Relaxed structures: Pt2Au2Cu3

Films of Pt2Au2Cu3 were cut with (001), (010) or (100) faces. Each has the bulk's composition, and bare surfaces. Indices refer to the conventional cell of the ordered crystal (P-1). The in-plane lattice was held at the bulk's, and all atoms relaxed.

The (001) surface of Pt2Au2Cu3 (P-1), 12.3 Å film, relaxed in r2SCAN:
14
Lattice="2.795 -0.0016 0 -1.3947 5.8457 0 0 0 24.3979" pbc="T T F"
Pt 0.011 2.907 6.641
Cu 1.408 1.001 7.417
Au 1.41 4.747 8.068
Cu 0.012 2.677 9.187
Au 1.407 0.479 9.964
Cu 1.408 4.169 10.894
Pt 0.009 2.15 11.738
Pt 0.011 5.627 12.659
Cu 1.407 3.607 13.504
Au 0.007 1.453 14.434
Cu 0.008 5.1 15.211
Au 1.405 3.029 16.33
Cu 0.007 0.93 16.981
Pt 0.009 4.871 17.757

The (001) surface of Pt2Au2Cu3 (P-1), 12.3 Å film, relaxed in PBEsol:
14
Lattice="2.7733 -0.0019 0 -1.3846 5.801 0 0 0 24.3979" pbc="T T F"
Pt 0.01 2.928 6.647
Cu 1.396 1.035 7.456
Au 1.398 4.732 8.096
Cu 0.011 2.662 9.191
Au 1.396 0.487 9.983
Cu 1.396 4.139 10.882
Pt 0.008 2.136 11.749
Pt 0.01 5.581 12.648
Cu 1.396 3.576 13.516
Au 0.008 1.43 14.415
Cu 0.008 5.056 15.207
Au 1.394 2.984 16.302
Cu 0.007 0.881 16.942
Pt 0.008 4.79 17.751

The (010) surface of Pt2Au2Cu3 (P-1), 10.7 Å film, relaxed in r2SCAN:
14
Lattice="6.7074 0.0005 0 -0.0032 2.795 0 0 0 22.8387" pbc="T T F"
Au 2.269 2.788 6.526
Pt 4.547 1.392 7.39
Cu 6.692 2.791 7.912
Cu 2.208 1.391 8.711
Cu 4.519 2.789 9.534
Pt 6.702 1.393 10.133
Au 2.27 2.79 10.958
Au 4.516 1.393 11.881
Pt 0.084 2.79 12.706
Cu 2.267 1.394 13.305
Cu 4.578 2.791 14.128
Cu 0.094 1.392 14.927
Pt 2.239 2.791 15.449
Au 4.517 1.395 16.313

The (010) surface of Pt2Au2Cu3 (P-1), 10.7 Å film, relaxed in PBEsol:
14
Lattice="6.6668 0 0 -0.0033 2.7733 0 0 0 22.8387" pbc="T T F"
Au 2.418 2.766 6.569
Pt 4.663 1.38 7.431
Cu 0.134 2.768 7.922
Cu 2.273 1.38 8.743
Cu 4.489 2.767 9.554
Pt 0.002 1.381 10.133
Au 2.248 2.768 10.976
Au 4.497 1.382 11.863
Pt 0.076 2.769 12.705
Cu 2.256 1.383 13.285
Cu 4.471 2.769 14.096
Cu 6.611 1.381 14.916
Pt 2.081 2.769 15.407
Au 4.326 1.384 16.269

The (100) surface of Pt2Au2Cu3 (P-1), 8.1 Å film, relaxed in r2SCAN:
21
Lattice="6.0097 -0.0024 0 -2.5237 6.2145 0 0 0 20.6805" pbc="T T F"
Au 1.833 5.473 6.799
Cu 4.942 1.86 6.871
Pt 1.121 2.902 7.404
Cu 0.644 0.218 7.679
Pt 3.703 3.831 8.013
Au 2.944 1.133 8.277
Cu -0.035 4.803 8.765
Cu -0.561 2.236 9.274
Au 2.403 5.817 9.561
Pt 1.741 3.113 10.01
Cu 1.291 0.531 10.34
Pt -1.683 4.163 10.67
Au 3.664 1.457 11.119
Cu 0.619 5.04 11.406
Cu 0.092 2.473 11.915
Au 3.123 6.141 12.404
Pt 2.364 3.443 12.668
Cu 1.937 0.843 13.002
Pt -1.064 4.374 13.276
Cu 1.125 5.414 13.809
Au 4.234 1.801 13.882

The (100) surface of Pt2Au2Cu3 (P-1), 8.1 Å film, relaxed in PBEsol:
21
Lattice="5.9639 0.0097 0 -2.4919 6.1836 0 0 0 20.6805" pbc="T T F"
Au 1.823 5.46 6.841
Cu 4.908 1.856 6.875
Pt 1.109 2.908 7.42
Cu 0.645 0.226 7.705
Pt 3.681 3.819 8.021
Au 2.929 1.154 8.303
Cu -0.029 4.799 8.788
Cu -0.549 2.216 9.279
Au 2.396 5.793 9.566
Pt 1.743 3.115 10.007
Cu 1.282 0.531 10.34
Pt 4.292 4.141 10.674
Au 3.639 1.463 11.114
Cu 0.621 5.03 11.402
Cu 0.101 2.447 11.892
Au 3.107 6.102 12.378
Pt 2.354 3.437 12.659
Cu 1.918 0.836 12.976
Pt -1.037 4.338 13.261
Au 4.213 1.796 13.84
Cu 1.128 5.4 13.806
